Relaxed structures: Ge3Si3N8

In Ge3Si3N8, one Si atom in 6 was replaced by Ga or Bi. All runs used one cell of 28 atoms, in which the atoms and the lattice relaxed.

Ga substituting for Si in Ge3Si3N8 (R3), 1 in 6, spin-polarized, relaxed in PBEsol (VASP):
28
Lattice="4.6936 -2.7156 3.852 -4.7507 -2.7586 3.8917 -0.0085 -5.4305 -3.8411" pbc="T T T"
N -0.001 -5.467 -1.302
Si -2.976 -7.819 -0.453
N 0.229 -7.978 0.246
N -2.324 -4.387 0.182
N 2.026 -3.96 0.165
N -2.321 -7.185 1.046
N 2.6 -6.559 1.029
N -0.3 -2.677 1.145
Si -0.635 -7.14 1.477
Si 1.677 -5.103 1.451
Si -1.198 -4.113 1.493
N -0.062 -5.476 1.597
N -4.466 -5.362 2.037
N 2.057 -9.396 2.111
N 2.391 -1.661 2.125
Ge 2.921 -7.782 2.407
Ge -3.544 -6.87 2.402
Ge 0.578 -1.771 2.463
N 2.227 -4.417 2.93
N -0.388 -8.001 2.976
N -2.134 -3.907 2.988
Si -1.197 -9.497 3.427
Ga 4.087 -4.383 3.383
Ge 0.553 -7.187 4.351
Ge -1.852 -5.12 4.39
Ge 1.138 -4.122 4.358
N -0.069 -5.479 4.53
N 0.007 -5.321 7.426

Bi substituting for Si in Ge3Si3N8 (R3), 1 in 6, spin-polarized, relaxed in PBEsol (VASP):
28
Lattice="4.7439 -2.7374 3.8793 -4.8523 -2.8358 3.9422 -0.0311 -5.4935 -3.8545" pbc="T T T"
N -0.009 -5.586 -1.348
Si -2.981 -7.878 -0.447
N 2.004 -4.018 0.143
N -2.349 -4.439 0.184
N 0.192 -8.089 0.325
N 2.586 -6.604 1.046
N -2.356 -7.316 1.074
N -0.254 -2.864 1.345
Si 1.579 -5.175 1.411
Si -0.691 -7.24 1.515
N -0.14 -5.589 1.591
Si -1.269 -4.234 1.568
N -4.531 -5.576 1.93
N 2.087 -9.509 2.102
N 2.444 -1.698 2.18
Ge 2.948 -7.869 2.409
Ge -3.618 -7.071 2.4
Ge 0.628 -1.841 2.574
N 1.988 -4.483 2.926
N -0.465 -8.05 3.019
N -2.241 -3.997 3.05
Bi 4.108 -4.383 3.445
Si -1.275 -9.521 3.503
N 0.046 -10.623 3.657
Ge 0.559 -7.288 4.348
Ge -1.954 -5.25 4.457
Ge 1.023 -4.205 4.456
N -0.149 -5.609 4.639
